Relaxed structures: InTaO4

In InTaO4, a fraction x of the In atoms was replaced by Lu. Every composition used one cell of 12 atoms with 2 of these sites, and the atoms and the lattice relaxed.

InTaO4 (P2/c), relaxed in optB88-vdW (VASP):
{"group": "P2/c", "cell": {"a": 4.869, "b": 5.855, "c": 5.213, "beta": 91.27}, "sites": [["In", "2e", 0, 0.177, 0.75], ["O", "4g", 0.2411, 0.12, 0.0994], ["O", "4g", 0.2854, 0.3977, 0.5636], ["Ta", "2f", 0.5, 0.3278, 0.25]]}

LuInTa2O8 (P2), relaxed in PBEsol (our DFT code):
{"group": "P2", "cell": {"a": 4.925, "b": 5.758, "c": 5.173, "beta": 92.14}, "sites": [["In", "1a", 0, 0.8159, 0], ["Lu", "1b", 0, 0.1922, 0.5], ["O", "2e", 0.24, 0.8823, 0.3507], ["O", "2e", 0.2422, 0.1139, 0.8532], ["O", "2e", 0.2793, 0.5986, 0.806], ["O", "2e", 0.2936, 0.4013, 0.3063], ["Ta", "1c", 0.5, 0.323, 0], ["Ta", "1d", 0.5, 0.677, 0.5]]}

LuInTa2O8 (P2), relaxed in optB88-vdW (VASP):
{"group": "P2", "cell": {"a": 4.956, "b": 5.813, "c": 5.226, "beta": 92.1}, "sites": [["In", "1a", 0, 0.816, 0], ["Lu", "1b", 0, 0.1912, 0.5], ["O", "2e", 0.2409, 0.8825, 0.3507], ["O", "2e", 0.2427, 0.1143, 0.8529], ["O", "2e", 0.279, 0.5987, 0.8059], ["O", "2e", 0.2931, 0.401, 0.3064], ["Ta", "1c", 0.5, 0.3233, 0], ["Ta", "1d", 0.5, 0.6765, 0.5]]}
